Relaxed structures: Pd4Te

In Pd4Te, a fraction x of the Te atoms was replaced by Se. Every composition used one cell of 10 atoms with 2 of these sites, and the atoms and the lattice relaxed.

Pd4Te (Fdd2), relaxed in r2SCAN:
{"group": "Fdd2", "cell": {"a": 9.724, "b": 13.196, "c": 5.164}, "sites": [["Pd", "16b", 0.0548, 0.3022, 0.5008], ["Pd", "16b", 0.0553, 0.395, 0.9858], ["Te", "8a", 0, 0, 0.9132]]}

Pd8TeSe (C2), relaxed in PBEsol:
{"group": "C2", "cell": {"a": 9.652, "b": 4.88, "c": 8.016, "beta": 124.29}, "sites": [["Pd", "4c", 0.0473, 0.4866, 0.203], ["Pd", "4c", 0.1397, 0.8027, 0.7], ["Pd", "4c", 0.174, 0.9705, 0.3902], ["Pd", "4c", 0.2327, 0.7881, 0.0901], ["Se", "2a", 0, 0.0802, 0], ["Te", "2b", 0, 0.3015, 0.5]]}

Pd4Se (Fdd2), unstable to distortion according to a learned potential, relaxed in PBEsol:
{"group": "Fdd2", "cell": {"a": 9.638, "b": 12.047, "c": 5.295}, "sites": [["Pd", "16b", 0.0697, 0.3867, 0.9985], ["Pd", "16b", 0.0809, 0.3124, 0.4975], ["Se", "8a", 0, 0, 0.8944]]}
